Relaxed structures: EuVO4

The outermost plane of O on both faces of a (001) film of EuVO4 was replaced by S or Se. The film has 24 atoms in its cell. They relaxed, at the in-plane lattice that an earlier step gave it.

A (001) film of EuVO4, about 11 Å thick, spin-polarized, relaxed in PBEsol:
24
Lattice="5.075 0 0 0 5.075 0 0 0 23.334" pbc="T T F"
O 0.819 1.149 6.529
O 4.256 3.926 6.529
V 0 0 7.444
Eu 2.537 2.537 7.505
O 3.778 0.816 8.328
O 1.297 4.259 8.328
O 1.27 1.776 9.338
O 3.805 3.299 9.338
Eu 2.537 0 10.223
V 0 2.537 10.241
O 4.36 1.283 11.159
O 0.715 3.792 11.159
O 1.822 1.283 12.175
O 3.253 3.792 12.175
Eu 0 0 13.111
V 2.537 2.537 13.093
O 3.807 1.776 13.996
O 1.268 3.299 13.996
O 1.241 0.816 15.006
O 3.834 4.259 15.006
Eu 0 2.537 15.828
V 2.537 0 15.89
O 3.356 1.149 16.805
O 1.719 3.926 16.805

A (001) film of EuVO4, about 11 Å thick, spin-polarized, relaxed in r2SCAN:
24
Lattice="5.075 0 0 0 5.075 0 0 0 23.334" pbc="T T F"
O 0.82 1.151 6.496
O 4.255 3.924 6.496
V 0 0 7.415
Eu 2.537 2.537 7.457
O 3.789 0.812 8.308
O 1.286 4.263 8.308
O 1.271 1.781 9.322
O 3.804 3.294 9.322
Eu 2.537 0 10.223
V 0 2.537 10.221
O 4.364 1.285 11.148
O 0.711 3.79 11.148
O 1.826 1.285 12.186
O 3.249 3.79 12.186
Eu 0 0 13.111
V 2.537 2.537 13.113
O 3.809 1.781 14.012
O 1.266 3.294 14.012
O 1.252 0.812 15.026
O 3.823 4.263 15.026
V 2.537 0 15.919
Eu 0 2.537 15.877
O 3.358 1.151 16.838
O 1.717 3.924 16.838

A (001) film of EuVO4, about 11 Å thick, with S for the outermost O, spin-polarized, relaxed in PBEsol:
24
Lattice="5.075 0 0 0 5.075 0 0 0 23.2745" pbc="T T F"
S 0.215 1.401 5.796
S 4.86 3.674 5.796
Eu 2.537 2.537 7.394
V 0 0 7.517
O 3.679 0.663 8.23
O 1.396 4.412 8.23
O 1.194 1.782 9.156
O 3.881 3.292 9.156
V 0 2.537 10.159
Eu 2.537 0 10.251
O 4.357 1.3 11.089
O 0.718 3.775 11.089
O 1.82 1.3 12.186
O 3.255 3.775 12.186
Eu 0 0 13.023
V 2.537 2.537 13.115
O 3.731 1.782 14.118
O 1.344 3.292 14.118
O 1.142 0.663 15.045
O 3.933 4.412 15.045
V 2.537 0 15.757
Eu 0 2.537 15.88
S 2.752 1.401 17.478
S 2.323 3.674 17.478

A (001) film of EuVO4, about 11 Å thick, with S for the outermost O, spin-polarized, relaxed in r2SCAN:
24
Lattice="5.075 0 0 0 5.075 0 0 0 23.2745" pbc="T T F"
S 0.213 1.399 5.686
S 4.862 3.676 5.686
Eu 2.537 2.537 7.322
V 0 0 7.403
O 3.695 0.632 8.153
O 1.38 4.443 8.153
O 1.211 1.815 9.152
O 3.864 3.26 9.152
V 0 2.537 10.148
Eu 2.537 0 10.223
O 4.372 1.292 11.076
O 0.703 3.783 11.076
O 1.835 1.292 12.198
O 3.24 3.783 12.198
Eu 0 0 13.052
V 2.537 2.537 13.126
O 3.748 1.815 14.122
O 1.327 3.26 14.122
O 1.157 0.632 15.122
O 3.918 4.443 15.122
V 2.537 0 15.872
Eu 0 2.537 15.952
S 2.75 1.399 17.588
S 2.325 3.676 17.588

A (001) film of EuVO4, about 11 Å thick, with Se for the outermost O, spin-polarized, relaxed in PBEsol:
24
Lattice="5.075 0 0 0 5.075 0 0 0 23.2745" pbc="T T F"
Se 0.242 1.281 5.786
Se 4.833 3.794 5.786
Eu 2.537 2.537 7.383
V 0 0 7.875
O 3.649 0.831 8.39
O 1.426 4.244 8.39
O 1.066 1.592 9.054
O 4.009 3.483 9.054
V 0 2.537 10.097
Eu 2.537 0 10.288
O 4.319 1.368 11.074
O 0.756 3.707 11.074
O 1.781 1.368 12.201
O 3.294 3.707 12.201
Eu 0 0 12.987
V 2.537 2.537 13.178
O 3.603 1.592 14.221
O 1.472 3.483 14.221
O 1.111 0.831 14.885
O 3.964 4.244 14.885
V 2.537 0 15.399
Eu 0 2.537 15.892
Se 2.779 1.281 17.489
Se 2.295 3.794 17.489
